Relaxed structures: TiAl

In TiAl, every Ti atom was replaced by Nb, Hf, Ta or W. Each began in the structure of TiAl, and the atoms and the lattice relaxed within its symmetry.

TiAl (P-6m2), spin-polarized, relaxed in r2SCAN (VASP):
{"group": "P-6m2", "cell": {"a": 2.882, "c": 4.604}, "sites": [["Al", "1b", 0, 0, 0.5], ["Ti", "1c", "1/3", "2/3", 0]]}

NbAl (P-6m2), relaxed in PBE (VASP):
{"group": "P-6m2", "cell": {"a": 2.94, "c": 4.635}, "sites": [["Al", "1b", 0, 0, 0.5], ["Nb", "1c", "1/3", "2/3", 0]]}

HfAl (P-6m2), relaxed in PBE (VASP):
{"group": "P-6m2", "cell": {"a": 3.063, "c": 4.839}, "sites": [["Al", "1b", 0, 0, 0.5], ["Hf", "1c", "1/3", "2/3", 0]]}

HfAl (P-6m2), relaxed in r2SCAN (VASP):
{"group": "P-6m2", "cell": {"a": 3.049, "c": 4.81}, "sites": [["Al", "1b", 0, 0, 0.5], ["Hf", "1c", "1/3", "2/3", 0]]}

TaAl (P-6m2), relaxed in PBE (VASP):
{"group": "P-6m2", "cell": {"a": 2.936, "c": 4.629}, "sites": [["Al", "1b", 0, 0, 0.5], ["Ta", "1c", "1/3", "2/3", 0]]}

WAl (P-6m2), relaxed in PBE (VASP):
{"group": "P-6m2", "cell": {"a": 2.851, "c": 4.45}, "sites": [["Al", "1b", 0, 0, 0.5], ["W", "1c", "1/3", "2/3", 0]]}

HfAl (P-6m2), held on the lattice of TiAl, relaxed in PBE (VASP):
{"group": "P-6m2", "cell": {"a": 2.878, "c": 4.648}, "sites": [["Al", "1b", 0, 0, 0.5], ["Hf", "1c", "1/3", "2/3", 0]]}

HfAl (P-6m2), held on the lattice of TiAl, relaxed in r2SCAN (VASP):
{"group": "P-6m2", "cell": {"a": 2.883, "c": 4.604}, "sites": [["Al", "1b", 0, 0, 0.5], ["Hf", "1c", "1/3", "2/3", 0]]}
